Relaxed structures: KTaO3

In KTaO3, a fraction x of the Ta atoms was replaced by Bi. Every composition used one cell of 10 atoms with 2 of these sites, and the atoms and the lattice relaxed.

K2TaBiO6 (Fm-3m), relaxed in PBE (VASP):
{"group": "Fm-3m", "cell": {"a": 8.251}, "sites": [["Bi", "4a", 0, 0, 0], ["K", "8c", 0.25, 0.25, 0.25], ["O", "24e", 0, 0, 0.2578], ["Ta", "4b", 0, 0, 0.5]]}

K2TaBiO6 (Fm-3m), relaxed in WC (SIESTA):
{"group": "Fm-3m", "cell": {"a": 8.204}, "sites": [["Bi", "4a", 0, 0, 0], ["K", "8c", 0.25, 0.25, 0.25], ["O", "24e", 0, 0, 0.2596], ["Ta", "4b", 0, 0, 0.5]]}

KBiO3 (Pm-3m), relaxed in PBEsol (GPAW):
{"group": "Pm-3m", "cell": {"a": 4.2}, "sites": [["Bi", "1a", 0, 0, 0], ["K", "1b", 0.5, 0.5, 0.5], ["O", "3d", 0, 0, 0.5]]}

KBiO3 (Pm-3m), relaxed in r2SCAN (VASP):
{"group": "Pm-3m", "cell": {"a": 4.2}, "sites": [["Bi", "1a", 0, 0, 0], ["K", "1b", 0.5, 0.5, 0.5], ["O", "3d", 0, 0, 0.5]]}

KBiO3 (Pm-3m), relaxed in WC (SIESTA):
{"group": "Pm-3m", "cell": {"a": 4.288}, "sites": [["Bi", "1a", 0, 0, 0], ["K", "1b", 0.5, 0.5, 0.5], ["O", "3d", 0, 0, 0.5]]}
